Relaxed structures: MgZnO2

Biaxial strain was applied to MgZnO2 in the (001) plane. Positive strain is tensile. The atoms and the rest of the lattice relaxed, so that the only stress is the imposed one.

MgZnO2 (P4/mmm), -0.75% biaxial strain in the (001) plane, relaxed in PBEsol (VASP):
{"group": "P4/mmm", "cell": {"a": 2.981, "c": 4.267}, "sites": [["Mg", "1d", 0.5, 0.5, 0.5], ["O", "1b", 0, 0, 0.5], ["O", "1c", 0.5, 0.5, 0], ["Zn", "1a", 0, 0, 0]]}

MgZnO2 (P4/mmm), -0.75% biaxial strain in the (001) plane, relaxed in WC (Quantum ESPRESSO):
{"group": "P4/mmm", "cell": {"a": 2.983, "c": 4.27}, "sites": [["Mg", "1d", 0.5, 0.5, 0.5], ["O", "1b", 0, 0, 0.5], ["O", "1c", 0.5, 0.5, 0], ["Zn", "1a", 0, 0, 0]]}

MgZnO2 (P4/mmm), -0.75% biaxial strain in the (001) plane, relaxed in LDA (CP2K):
{"group": "P4/mmm", "cell": {"a": 2.962, "c": 4.249}, "sites": [["Mg", "1d", 0.5, 0.5, 0.5], ["O", "1b", 0, 0, 0.5], ["O", "1c", 0.5, 0.5, 0], ["Zn", "1a", 0, 0, 0]]}

MgZnO2 (P4/mmm), +0.75% biaxial strain in the (001) plane, relaxed in PBEsol (VASP):
{"group": "P4/mmm", "cell": {"a": 3.026, "c": 4.211}, "sites": [["Mg", "1d", 0.5, 0.5, 0.5], ["O", "1b", 0, 0, 0.5], ["O", "1c", 0.5, 0.5, 0], ["Zn", "1a", 0, 0, 0]]}

MgZnO2 (P4/mmm), +0.75% biaxial strain in the (001) plane, relaxed in WC (Quantum ESPRESSO):
{"group": "P4/mmm", "cell": {"a": 3.028, "c": 4.213}, "sites": [["Mg", "1d", 0.5, 0.5, 0.5], ["O", "1b", 0, 0, 0.5], ["O", "1c", 0.5, 0.5, 0], ["Zn", "1a", 0, 0, 0]]}

MgZnO2 (P4/mmm), +0.75% biaxial strain in the (001) plane, relaxed in LDA (CP2K):
{"group": "P4/mmm", "cell": {"a": 3.007, "c": 4.194}, "sites": [["Mg", "1d", 0.5, 0.5, 0.5], ["O", "1b", 0, 0, 0.5], ["O", "1c", 0.5, 0.5, 0], ["Zn", "1a", 0, 0, 0]]}

MgZnO2 (P4/mmm), +1.5% biaxial strain in the (001) plane, relaxed in PBEsol (VASP):
{"group": "P4/mmm", "cell": {"a": 3.049, "c": 4.186}, "sites": [["Mg", "1d", 0.5, 0.5, 0.5], ["O", "1b", 0, 0, 0.5], ["O", "1c", 0.5, 0.5, 0], ["Zn", "1a", 0, 0, 0]]}

MgZnO2 (P4/mmm), +1.5% biaxial strain in the (001) plane, relaxed in WC (Quantum ESPRESSO):
{"group": "P4/mmm", "cell": {"a": 3.051, "c": 4.188}, "sites": [["Mg", "1d", 0.5, 0.5, 0.5], ["O", "1b", 0, 0, 0.5], ["O", "1c", 0.5, 0.5, 0], ["Zn", "1a", 0, 0, 0]]}

MgZnO2 (P4/mmm), +1.5% biaxial strain in the (001) plane, relaxed in LDA (CP2K):
{"group": "P4/mmm", "cell": {"a": 3.029, "c": 4.168}, "sites": [["Mg", "1d", 0.5, 0.5, 0.5], ["O", "1b", 0, 0, 0.5], ["O", "1c", 0.5, 0.5, 0], ["Zn", "1a", 0, 0, 0]]}

MgZnO2 (P4/mmm), +1.5% biaxial strain in the (001) plane, other dimensions held, relaxed in PBEsol (VASP):
{"group": "P4/mmm", "cell": {"a": 3.049, "c": 4.238}, "sites": [["Mg", "1d", 0.5, 0.5, 0.5], ["O", "1b", 0, 0, 0.5], ["O", "1c", 0.5, 0.5, 0], ["Zn", "1a", 0, 0, 0]]}

MgZnO2 (P4/mmm), +1.5% biaxial strain in the (001) plane, other dimensions held, relaxed in WC (Quantum ESPRESSO):
{"group": "P4/mmm", "cell": {"a": 3.051, "c": 4.241}, "sites": [["Mg", "1d", 0.5, 0.5, 0.5], ["O", "1b", 0, 0, 0.5], ["O", "1c", 0.5, 0.5, 0], ["Zn", "1a", 0, 0, 0]]}

MgZnO2 (P4/mmm), +1.5% biaxial strain in the (001) plane, other dimensions held, relaxed in LDA (CP2K):
{"group": "P4/mmm", "cell": {"a": 3.029, "c": 4.22}, "sites": [["Mg", "1d", 0.5, 0.5, 0.5], ["O", "1b", 0, 0, 0.5], ["O", "1c", 0.5, 0.5, 0], ["Zn", "1a", 0, 0, 0]]}
